Crystal record: AgAlIn2 (Amm2)

AgAlIn2 was built from AgZnIn2 (Amm2) by replacing Zn by Al.

We optimised the atoms and lattice with plane-wave r2SCAN in our DFT code, keeping the symmetry. For comparison we relaxed it with PBEsol (our DFT code).

Computing times, on virtual CPUs of a shared AMD EPYC server
Method | k-points | One run
r2SCAN (our DFT code) | 8×10×10 | 81 s on 1 CPU
PBEsol (our DFT code) | 8×10×10 | 47 s on 1 CPU
mBEEF (VASP) | 8×10×10 | not given
r2SCAN+SOC (our DFT code) | 8×10×10 | 1.9 min on 1 CPU
HSE06 (our DFT code) | 7×8×8 | 63 s on 4 CPUs
HSEsol (our DFT code) | 7×8×8 | 67 s on 4 CPUs
One run is the wall time to compute the 4-atom cell from scratch, at fixed geometry with those k-points, plus any analysis of its bands, orbitals and charges, which differs between methods.

A machine-learned potential finds that this structure, once disturbed, distorts and gains at least 12 meV per atom. The plasma energy is the unscreened one, from the bands' slopes on the Fermi surface, which was sampled on a fine grid of its own, and not on the k-mesh. It is not the plasmon's energy, which is shifted by transitions between bands. Among metals that have been measured, Drude fits to optical data mostly come within 10% of such values for simple and noble metals. They are up to about 40% lower for transition metals and their compounds, and lower still for strongly correlated ones. The mean over directions is a root mean square. The product ρλ of resistivity and mean free path follows from the Fermi surface alone, which was sampled on a fine grid of its own, and not on the k-mesh. It assumes one mean free path λ for all electrons, and gives neither ρ nor λ by itself. The smaller it is, the less resistivity a thin film's or wire's surfaces add. As a guide to real films it is rough: among metals that have been measured, fits to resistivity against thickness match it for some, and are larger for most, at times tenfold. The mean over directions is a harmonic one.

The crystal is orthorhombic (Amm2). Its primitive cell in extended XYZ format, in Å:
4
Lattice="4.295 0 0 0 2.063 4.9447 0 -2.063 4.9447" pbc="T T T"
Al 2.148 0 8.379
Ag 0 0 0.029
In 0 0 2.834
In 2.148 0 5.603

At 0 K, PBEsol finds no imaginary vibration at the zone centre, though the machine-learned potential PET-OMat-S finds a vibration that is very soft or unstable. In r2SCAN it is unstable against its elements.

Method | Formation energy (eV/atom) | Volume per atom (Å³) | Drude plasma energy (mean over directions), in eV | Resistivity times mean free path, ρλ (mean over directions), in 10⁻¹⁶ Ω m²
r2SCAN | 0.059 | 21.91 | 8.03 | 9.85
PBEsol | 0.049 | 21.38 | 8.05 | 9.41

It has no band gap in r2SCAN, and the states at the Fermi level are mainly In p and Al p. It has none in HSE06 or HSEsol either.